Relaxed structures: BaAlGe

In BaAlGe, one Ba atom in 16 (site 1 of 2) was replaced by Rb or La. All runs used one cell of 48 atoms, in which the atoms and the lattice relaxed.

Rb substituting for Ba (site 1 of 2) in BaAlGe (P63/mmc), 1 in 16, relaxed in r2SCAN:
{"group": "P-3m1", "cell": {"a": 8.695, "c": 20.934}, "sites": [["Al", "2d", "1/3", "2/3", 0.6271], ["Al", "2d", "1/3", "2/3", 0.8768], ["Al", "6i", 0.1666, 0.3332, 0.1315], ["Al", "6i", 0.1668, 0.3337, 0.3733], ["Ba", "1b", 0, 0, 0.5], ["Ba", "2c", 0, 0, 0.2521], ["Ba", "3e", 0, 0.5, 0], ["Ba", "3f", 0, 0.5, 0.5], ["Ba", "6i", 0.002, 0.501, 0.7492], ["Ge", "2d", "1/3", "2/3", 0.1204], ["Ge", "2d", "1/3", "2/3", 0.3778], ["Ge", "6i", 0.1667, 0.3334, 0.6213], ["Ge", "6i", 0.1673, 0.3346, 0.8739], ["Rb", "1a", 0, 0, 0]]}

Rb substituting for Ba (site 1 of 2) in BaAlGe (P63/mmc), 1 in 16, relaxed in PBEsol:
{"group": "P-3m1", "cell": {"a": 8.659, "c": 20.387}, "sites": [["Al", "2d", "1/3", "2/3", 0.625], ["Al", "2d", "1/3", "2/3", 0.8759], ["Al", "6i", 0.1668, 0.3335, 0.132], ["Al", "6i", 0.167, 0.3341, 0.3713], ["Ba", "1b", 0, 0, 0.5], ["Ba", "2c", 0, 0, 0.2519], ["Ba", "3e", 0, 0.5, 0], ["Ba", "3f", 0, 0.5, 0.5], ["Ba", "6i", 0.0029, 0.5015, 0.7491], ["Ge", "2d", "1/3", "2/3", 0.1199], ["Ge", "2d", "1/3", "2/3", 0.3805], ["Ge", "6i", 0.1666, 0.3332, 0.621], ["Ge", "6i", 0.1673, 0.3346, 0.8742], ["Rb", "1a", 0, 0, 0]]}

La substituting for Ba (site 1 of 2) in BaAlGe (P63/mmc), 1 in 16, relaxed in r2SCAN:
{"group": "P-3m1", "cell": {"a": 8.692, "c": 20.641}, "sites": [["Al", "2d", "1/3", "2/3", 0.6259], ["Al", "2d", "1/3", "2/3", 0.8663], ["Al", "6i", 0.1653, 0.3305, 0.1191], ["Al", "6i", 0.1668, 0.3336, 0.3701], ["Ba", "1b", 0, 0, 0.5], ["Ba", "2c", 0, 0, 0.2463], ["Ba", "3e", 0, 0.5, 0], ["Ba", "3f", 0, 0.5, 0.5], ["Ba", "6i", 0.0015, 0.5007, 0.2474], ["Ge", "2d", "1/3", "2/3", 0.1252], ["Ge", "2d", "1/3", "2/3", 0.379], ["Ge", "6i", 0.1656, 0.3312, 0.883], ["Ge", "6i", 0.1666, 0.3332, 0.6241], ["La", "1a", 0, 0, 0]]}

La substituting for Ba (site 1 of 2) in BaAlGe (P63/mmc), 1 in 16, relaxed in PBEsol:
{"group": "P-3m1", "cell": {"a": 8.654, "c": 20.089}, "sites": [["Al", "2d", "1/3", "2/3", 0.6295], ["Al", "2d", "1/3", "2/3", 0.8662], ["Al", "6i", 0.1654, 0.3308, 0.1203], ["Al", "6i", 0.1666, 0.3332, 0.3697], ["Ba", "1b", 0, 0, 0.5], ["Ba", "2c", 0, 0, 0.2461], ["Ba", "3e", 0, 0.5, 0], ["Ba", "3f", 0, 0.5, 0.5], ["Ba", "6i", 0.0025, 0.5012, 0.2472], ["Ge", "2d", "1/3", "2/3", 0.1243], ["Ge", "2d", "1/3", "2/3", 0.3787], ["Ge", "6i", 0.1657, 0.3314, 0.8846], ["Ge", "6i", 0.1666, 0.3332, 0.623], ["La", "1a", 0, 0, 0]]}
